K2BaGeO4 (I-4)

This crystal was derived from Cs2PbGeO4 (C2; itself made from RbSbO2 by substitution) by replacing Cs by K, then replacing Pb by Ba.

How was it computed?
VASP relaxed the cell in PBEsol, with PBE PAW potentials (O, K_sv, Ge_d, Ba_sv_GW), a 520 eV cutoff, Gaussian smearing of 0.02 eV. That geometry also served for the hybrid HSE06 (PySCF). A copy was also relaxed with the machine-learned potential SevenNet-0.

Computing times, on virtual CPUs of a shared Intel Xeon server
Method | k-points | One run
PBEsol (VASP) | 5×5×5 | not given
LAK (VASP) | 5×5×5 | not given
HSE06 (PySCF) | 3×3×3 | 2.4 h on 1 CPU
SevenNet-0 | n/a | under 1 s on 1 CPU
One run is the wall time to compute the 8-atom cell from scratch, at fixed geometry with those k-points, plus any analysis of its bands, orbitals and charges, which differs between methods.

The cell's proportions changed by 46% as it relaxed. A machine-learned potential finds that this structure, once disturbed, distorts and gains at least 30 meV per atom.

What does the calculation predict?
Band gap (eV): PBEsol gives 2.84, HSE06 gives 4.39
Formation energy (eV/atom): PBEsol gives −2.040, SevenNet-0 gives −2.003
Volume per atom (Å³): PBEsol gives 19.93, SevenNet-0 gives 20.98
Bulk modulus (GPa): PBEsol gives 40, SevenNet-0 gives 41
Harmonic-mean electron mass (m_e): PBEsol gives 0.440
Long-wavelength refractive index: PBEsol gives 1.72

In PBEsol the gap is indirect; the valence edge is mainly O p; the conduction edge is mainly O s and K s. Local-orbital LDA in the program SIESTA has no result, as its relaxation didn't settle in 14 steps.

What is known of its stability?
At 0 K, PBEsol finds a vibration that is very soft or unstable.

Where are the atoms?
data_K2BaGeO4
_symmetry_space_group_name_H-M 'I-4'
_symmetry_Int_Tables_number 82
_cell_length_a 5.891
_cell_length_b 5.891
_cell_length_c 9.188
_cell_angle_alpha 90
_cell_angle_beta 90
_cell_angle_gamma 90
loop_
_atom_site_label
_atom_site_fract_x
_atom_site_fract_y
_atom_site_fract_z
O1 0.1873 0.1729 0.3956
Ge1 0 0 0.5
K1 0 0.5 0.25
K2 0 0 0
Ba1 0.5 0 0.25